Relaxed structures: Zn7S3Se4

Biaxial strain was applied to Zn7S3Se4 in the (001) plane. Positive strain is tensile. The atoms and the rest of the lattice relaxed, so that the only stress is the imposed one.

Zn7S3Se4 (Imm2), -1% biaxial strain in the (001) plane, relaxed in r2SCAN (VASP):
{"group": "Imm2", "cell": {"a": 3.883, "b": 27.225, "c": 5.598}, "sites": [["S", "2b", 0, 0.5, 0.2518], ["S", "4d", 0, 0.0676, 0.2507], ["Se", "4d", 0, 0.2124, 0.2493], ["Se", "4d", 0, 0.361, 0.2503], ["Zn", "2a", 0, 0, 0.512], ["Zn", "4d", 0, 0.1376, 0.4895], ["Zn", "4d", 0, 0.2865, 0.4908], ["Zn", "4d", 0, 0.4327, 0.5125]]}

Zn7S3Se4 (Imm2), -1% biaxial strain in the (001) plane, relaxed in PBEsol (VASP):
{"group": "Imm2", "cell": {"a": 3.863, "b": 27.089, "c": 5.573}, "sites": [["S", "2a", 0, 0, 0.7485], ["S", "4d", 0, 0.4326, 0.7494], ["Se", "4d", 0, 0.1389, 0.7494], ["Se", "4d", 0, 0.2878, 0.7507], ["Zn", "2b", 0, 0.5, 0.4876], ["Zn", "4d", 0, 0.0671, 0.487], ["Zn", "4d", 0, 0.2136, 0.5098], ["Zn", "4d", 0, 0.3626, 0.5106]]}

Zn7S3Se4 (Imm2), -0.5% biaxial strain in the (001) plane, relaxed in r2SCAN (VASP):
{"group": "Imm2", "cell": {"a": 3.903, "b": 27.362, "c": 5.565}, "sites": [["S", "2b", 0, 0.5, 0.7485], ["S", "4d", 0, 0.0676, 0.7496], ["Se", "4d", 0, 0.2123, 0.7504], ["Se", "4d", 0, 0.3609, 0.7497], ["Zn", "2a", 0, 0, 0.4883], ["Zn", "4d", 0, 0.1375, 0.5103], ["Zn", "4d", 0, 0.2865, 0.5089], ["Zn", "4d", 0, 0.4327, 0.4878]]}

Zn7S3Se4 (Imm2), -0.5% biaxial strain in the (001) plane, relaxed in PBEsol (VASP):
{"group": "Imm2", "cell": {"a": 3.883, "b": 27.226, "c": 5.54}, "sites": [["S", "2a", 0, 0, 0.7487], ["S", "4d", 0, 0.4326, 0.7495], ["Se", "4d", 0, 0.1389, 0.7494], ["Se", "4d", 0, 0.2877, 0.7505], ["Zn", "2b", 0, 0.5, 0.4878], ["Zn", "4d", 0, 0.0671, 0.4871], ["Zn", "4d", 0, 0.2135, 0.5096], ["Zn", "4d", 0, 0.3626, 0.5106]]}

Zn7S3Se4 (Imm2), +0.5% biaxial strain in the (001) plane, relaxed in r2SCAN (VASP):
{"group": "Imm2", "cell": {"a": 3.942, "b": 27.637, "c": 5.5}, "sites": [["S", "2b", 0, 0.5, 0.7485], ["S", "4d", 0, 0.0676, 0.7497], ["Se", "4d", 0, 0.2123, 0.7501], ["Se", "4d", 0, 0.3609, 0.7497], ["Zn", "2a", 0, 0, 0.4886], ["Zn", "4d", 0, 0.1374, 0.5101], ["Zn", "4d", 0, 0.2865, 0.5087], ["Zn", "4d", 0, 0.4326, 0.4882]]}

Zn7S3Se4 (Imm2), +0.5% biaxial strain in the (001) plane, relaxed in PBEsol (VASP):
{"group": "Imm2", "cell": {"a": 3.922, "b": 27.5, "c": 5.473}, "sites": [["S", "2a", 0, 0, 0.7491], ["S", "4d", 0, 0.4325, 0.7498], ["Se", "4d", 0, 0.139, 0.7492], ["Se", "4d", 0, 0.2877, 0.7501], ["Zn", "2b", 0, 0.5, 0.4885], ["Zn", "4d", 0, 0.0671, 0.4876], ["Zn", "4d", 0, 0.2135, 0.509], ["Zn", "4d", 0, 0.3626, 0.5105]]}

Zn7S3Se4 (Imm2), +1% biaxial strain in the (001) plane, relaxed in r2SCAN (VASP):
{"group": "Imm2", "cell": {"a": 3.962, "b": 27.775, "c": 5.467}, "sites": [["S", "2b", 0, 0.5, 0.7485], ["S", "4d", 0, 0.0676, 0.7497], ["Se", "4d", 0, 0.2123, 0.7501], ["Se", "4d", 0, 0.3609, 0.7496], ["Zn", "2a", 0, 0, 0.4887], ["Zn", "4d", 0, 0.1374, 0.5101], ["Zn", "4d", 0, 0.2865, 0.5087], ["Zn", "4d", 0, 0.4327, 0.4882]]}

Zn7S3Se4 (Imm2), +1% biaxial strain in the (001) plane, relaxed in PBEsol (VASP):
{"group": "Imm2", "cell": {"a": 3.941, "b": 27.636, "c": 5.44}, "sites": [["S", "2a", 0, 0, 0.2509], ["S", "4d", 0, 0.4325, 0.2501], ["Se", "4d", 0, 0.139, 0.2508], ["Se", "4d", 0, 0.2877, 0.25], ["Zn", "2b", 0, 0.5, 0.5114], ["Zn", "4d", 0, 0.0671, 0.5124], ["Zn", "4d", 0, 0.2135, 0.491], ["Zn", "4d", 0, 0.3626, 0.4895]]}

Zn7S3Se4 (Imm2), +1% biaxial strain in the (001) plane, other dimensions held, relaxed in r2SCAN (VASP):
{"group": "Imm2", "cell": {"a": 3.962, "b": 27.775, "c": 5.533}, "sites": [["S", "2a", 0, 0, 0.748], ["S", "4d", 0, 0.4324, 0.7494], ["Se", "4d", 0, 0.1391, 0.7498], ["Se", "4d", 0, 0.2876, 0.7504], ["Zn", "2b", 0, 0.5, 0.4887], ["Zn", "4d", 0, 0.0674, 0.4883], ["Zn", "4d", 0, 0.2135, 0.5086], ["Zn", "4d", 0, 0.3625, 0.5101]]}

Zn7S3Se4 (Imm2), +1% biaxial strain in the (001) plane, other dimensions held, relaxed in PBEsol (VASP):
{"group": "Imm2", "cell": {"a": 3.941, "b": 27.636, "c": 5.506}, "sites": [["S", "2a", 0, 0, 0.2512], ["S", "4d", 0, 0.4325, 0.2504], ["Se", "4d", 0, 0.139, 0.2506], ["Se", "4d", 0, 0.2877, 0.2497], ["Zn", "2b", 0, 0.5, 0.5112], ["Zn", "4d", 0, 0.0671, 0.5123], ["Zn", "4d", 0, 0.2135, 0.4911], ["Zn", "4d", 0, 0.3626, 0.4896]]}
